Relaxed structures: TiWSi4

Biaxial strain was applied to TiWSi4 in the (001) plane. Positive strain is tensile. Indices refer to the conventional cell of the ordered crystal (F222). The atoms and the rest of the lattice relaxed, so that the only stress is the imposed one.

TiWSi4 (F222), relaxed in RPBE (VASP):
{"group": "F222", "cell": {"a": 4.702, "b": 8.335, "c": 8.6}, "sites": [["Si", "8f", 0, 0.1583, 0], ["Si", "8i", 0.25, 0.0991, 0.25], ["Ti", "4d", 0.25, 0.25, 0.75], ["W", "4b", 0, 0, 0.5]]}

TiWSi4 (F222), -1.6% biaxial strain in the (001) plane, relaxed in PBEsol (GPAW):
{"group": "F222", "cell": {"a": 4.579, "b": 8.062, "c": 8.633}, "sites": [["Si", "8f", 0, 0.1611, 0], ["Si", "8i", 0.25, 0.0963, 0.25], ["Ti", "4d", 0.25, 0.25, 0.75], ["W", "4b", 0, 0, 0.5]]}

TiWSi4 (F222), -1.6% biaxial strain in the (001) plane, relaxed in PBE (CP2K):
{"group": "F222", "cell": {"a": 4.614, "b": 8.196, "c": 8.646}, "sites": [["Si", "8f", 0, 0.1593, 0], ["Si", "8i", 0.25, 0.0981, 0.25], ["Ti", "4d", 0.25, 0.25, 0.75], ["W", "4b", 0, 0, 0.5]]}

TiWSi4 (F222), -0.8% biaxial strain in the (001) plane, relaxed in PBEsol (GPAW):
{"group": "F222", "cell": {"a": 4.616, "b": 8.128, "c": 8.588}, "sites": [["Si", "8f", 0, 0.1606, 0], ["Si", "8i", 0.25, 0.0969, 0.25], ["Ti", "4d", 0.25, 0.25, 0.75], ["W", "4b", 0, 0, 0.5]]}

TiWSi4 (F222), -0.8% biaxial strain in the (001) plane, relaxed in PBE (CP2K):
{"group": "F222", "cell": {"a": 4.651, "b": 8.263, "c": 8.599}, "sites": [["Si", "8f", 0, 0.1586, 0], ["Si", "8i", 0.25, 0.0988, 0.25], ["Ti", "4d", 0.25, 0.25, 0.75], ["W", "4b", 0, 0, 0.5]]}

TiWSi4 (F222), +0.8% biaxial strain in the (001) plane, relaxed in PBEsol (GPAW):
{"group": "F222", "cell": {"a": 4.691, "b": 8.259, "c": 8.503}, "sites": [["Si", "8f", 0, 0.1595, 0], ["Si", "8i", 0.25, 0.0981, 0.25], ["Ti", "4d", 0.25, 0.25, 0.75], ["W", "4b", 0, 0, 0.5]]}

TiWSi4 (F222), +0.8% biaxial strain in the (001) plane, relaxed in PBE (CP2K):
{"group": "F222", "cell": {"a": 4.726, "b": 8.396, "c": 8.515}, "sites": [["Si", "8f", 0, 0.1571, 0], ["Si", "8i", 0.25, 0.1, 0.25], ["Ti", "4d", 0.25, 0.25, 0.75], ["W", "4b", 0, 0, 0.5]]}

TiWSi4 (F222), +1.6% biaxial strain in the (001) plane, relaxed in PBEsol (GPAW):
{"group": "F222", "cell": {"a": 4.728, "b": 8.325, "c": 8.464}, "sites": [["Si", "8f", 0, 0.1588, 0], ["Si", "8i", 0.25, 0.0986, 0.25], ["Ti", "4d", 0.25, 0.25, 0.75], ["W", "4b", 0, 0, 0.5]]}

TiWSi4 (F222), +1.6% biaxial strain in the (001) plane, relaxed in RPBE (VASP):
{"group": "F222", "cell": {"a": 4.777, "b": 8.471, "c": 8.517}, "sites": [["Si", "8f", 0, 0.1566, 0], ["Si", "8i", 0.25, 0.1003, 0.25], ["Ti", "4d", 0.25, 0.25, 0.75], ["W", "4b", 0, 0, 0.5]]}

TiWSi4 (F222), +1.6% biaxial strain in the (001) plane, relaxed in PBE (CP2K):
{"group": "F222", "cell": {"a": 4.764, "b": 8.463, "c": 8.478}, "sites": [["Si", "8f", 0, 0.1564, 0], ["Si", "8i", 0.25, 0.1005, 0.25], ["Ti", "4d", 0.25, 0.25, 0.75], ["W", "4b", 0, 0, 0.5]]}

TiWSi4 (F222), +1.6% biaxial strain in the (001) plane, other dimensions held, relaxed in PBEsol (GPAW):
{"group": "F222", "cell": {"a": 4.728, "b": 8.325, "c": 8.545}, "sites": [["Si", "8f", 0, 0.1589, 0], ["Si", "8i", 0.25, 0.0986, 0.25], ["Ti", "4d", 0.25, 0.25, 0.75], ["W", "4b", 0, 0, 0.5]]}

TiWSi4 (F222), +1.6% biaxial strain in the (001) plane, other dimensions held, relaxed in PBE (CP2K):
{"group": "F222", "cell": {"a": 4.764, "b": 8.463, "c": 8.556}, "sites": [["Si", "8f", 0, 0.1565, 0], ["Si", "8i", 0.25, 0.1005, 0.25], ["Ti", "4d", 0.25, 0.25, 0.75], ["W", "4b", 0, 0, 0.5]]}
